Relaxed structures: BeO

Shear strain was applied to BeO between [1-100] and [11-20]. The strain is the decrease of the right angle between them, in hundredths of a radian. Only the atoms relaxed in the strained cells.

BeO (P63mc), relaxed in PBEsol+D3(BJ) (our DFT code):
{"group": "P6_3mc", "cell": {"a": 2.678, "c": 4.348}, "sites": [["Be", "2b", "1/3", "2/3", 0.0002], ["O", "2b", "1/3", "2/3", 0.3778]]}

BeO (P63mc), relaxed in r2SCAN+D3(BJ)-ATM (our DFT code):
{"group": "P6_3mc", "cell": {"a": 2.685, "c": 4.36}, "sites": [["Be", "2b", "1/3", "2/3", 0.0002], ["O", "2b", "1/3", "2/3", 0.3778]]}

BeO (P63mc), +2.25% shear strain between [1-100] and [11-20], relaxed in r2SCAN (our DFT code):
{"group": "P2_1", "cell": {"a": 2.664, "b": 4.37, "c": 2.691, "beta": 119.03}, "sites": [["Be", "2a", 0.3333, 0.9998, 0.6669], ["O", "2a", 0.3332, 0.6222, 0.6697]]}

BeO (P63mc), +2.25% shear strain between [1-100] and [11-20], relaxed in PBEsol (VASP):
{"group": "P2_1", "cell": {"a": 2.67, "b": 4.378, "c": 2.696, "beta": 119.03}, "sites": [["Be", "2a", 0.3333, 0.9999, 0.6672], ["O", "2a", 0.3332, 0.6221, 0.6698]]}

BeO (P63mc), +2.25% shear strain between [1-100] and [11-20], relaxed in PBEsol+D3(BJ) (our DFT code):
{"group": "P2_1", "cell": {"a": 2.652, "b": 4.348, "c": 2.678, "beta": 119.03}, "sites": [["Be", "2a", 0.3333, 0.9998, 0.6673], ["O", "2a", 0.3332, 0.6222, 0.6699]]}

BeO (P63mc), +2.25% shear strain between [1-100] and [11-20], relaxed in r2SCAN+D3(BJ)-ATM (our DFT code):
{"group": "P2_1", "cell": {"a": 2.658, "b": 4.36, "c": 2.685, "beta": 119.03}, "sites": [["Be", "2a", 0.3333, 0.9998, 0.667], ["O", "2a", 0.3332, 0.6222, 0.6697]]}

BeO (P63mc), +4.5% shear strain between [1-100] and [11-20], relaxed in r2SCAN (our DFT code):
{"group": "P2_1", "cell": {"a": 2.638, "b": 4.37, "c": 2.691, "beta": 118.05}, "sites": [["Be", "2a", 0.3332, 0.9998, 0.6672], ["O", "2a", 0.3329, 0.6222, 0.6726]]}

BeO (P63mc), +4.5% shear strain between [1-100] and [11-20], relaxed in PBEsol (VASP):
{"group": "P2_1", "cell": {"a": 2.644, "b": 4.378, "c": 2.697, "beta": 118.05}, "sites": [["Be", "2a", 0.3333, 0.9999, 0.6676], ["O", "2a", 0.3328, 0.6221, 0.6729]]}

BeO (P63mc), +4.5% shear strain between [1-100] and [11-20], relaxed in PBEsol+D3(BJ) (our DFT code):
{"group": "P2_1", "cell": {"a": 2.626, "b": 4.348, "c": 2.678, "beta": 118.05}, "sites": [["Be", "2a", 0.3333, 0.9998, 0.6678], ["O", "2a", 0.3328, 0.6222, 0.6731]]}

BeO (P63mc), +4.5% shear strain between [1-100] and [11-20], relaxed in r2SCAN+D3(BJ)-ATM (our DFT code):
{"group": "P2_1", "cell": {"a": 2.632, "b": 4.36, "c": 2.685, "beta": 118.05}, "sites": [["Be", "2a", 0.3332, 0.9998, 0.6673], ["O", "2a", 0.3328, 0.6222, 0.6727]]}

BeO (P63mc), +6.75% shear strain between [1-100] and [11-20], relaxed in r2SCAN (our DFT code):
{"group": "P2_1", "cell": {"a": 2.612, "b": 4.37, "c": 2.692, "beta": 117.07}, "sites": [["Be", "2a", 0.3331, 0.9998, 0.6675], ["O", "2a", 0.3322, 0.6222, 0.6754]]}

BeO (P63mc), +6.75% shear strain between [1-100] and [11-20], relaxed in PBEsol (VASP):
{"group": "P2_1", "cell": {"a": 2.618, "b": 4.378, "c": 2.697, "beta": 117.07}, "sites": [["Be", "2a", 0.3331, 0.9998, 0.6681], ["O", "2a", 0.3322, 0.6222, 0.6758]]}

BeO (P63mc), +6.75% shear strain between [1-100] and [11-20], relaxed in PBEsol+D3(BJ) (our DFT code):
{"group": "P2_1", "cell": {"a": 2.6, "b": 4.348, "c": 2.679, "beta": 117.07}, "sites": [["Be", "2a", 0.3332, 0.9998, 0.6683], ["O", "2a", 0.3322, 0.6222, 0.6761]]}

BeO (P63mc), +6.75% shear strain between [1-100] and [11-20], relaxed in r2SCAN+D3(BJ)-ATM (our DFT code):
{"group": "P2_1", "cell": {"a": 2.607, "b": 4.36, "c": 2.686, "beta": 117.07}, "sites": [["Be", "2a", 0.3331, 0.9998, 0.6676], ["O", "2a", 0.3322, 0.6222, 0.6755]]}
